Relaxed structures: ScNbO4

Hydrostatic pressure was applied to ScNbO4. The atoms and the lattice relaxed at each pressure.

ScNbO4 (P-4m2), at 5 GPa, relaxed in PBE (VASP):
{"group": "P-4m2", "cell": {"a": 3.493, "c": 5.183}, "sites": [["Nb", "1c", 0.5, 0.5, 0.5], ["O", "2g", 0, 0.5, 0.3232], ["O", "2g", 0, 0.5, 0.7938], ["Sc", "1a", 0, 0, 0]]}

ScNbO4 (P-4m2), at 10 GPa, relaxed in PBE (VASP):
{"group": "P-4m2", "cell": {"a": 3.472, "c": 5.116}, "sites": [["Nb", "1c", 0.5, 0.5, 0.5], ["O", "2g", 0, 0.5, 0.3178], ["O", "2g", 0, 0.5, 0.7905], ["Sc", "1a", 0, 0, 0]]}

ScNbO4 (P-4m2), at 15 GPa, relaxed in PBE (VASP):
{"group": "P-4m2", "cell": {"a": 3.452, "c": 5.059}, "sites": [["Nb", "1c", 0.5, 0.5, 0.5], ["O", "2g", 0, 0.5, 0.3131], ["O", "2g", 0, 0.5, 0.7876], ["Sc", "1a", 0, 0, 0]]}

ScNbO4 (P-4m2), at 20 GPa, relaxed in PBE (VASP):
{"group": "P-4m2", "cell": {"a": 3.434, "c": 5.01}, "sites": [["Nb", "1c", 0.5, 0.5, 0.5], ["O", "2g", 0, 0.5, 0.3088], ["O", "2g", 0, 0.5, 0.785], ["Sc", "1a", 0, 0, 0]]}
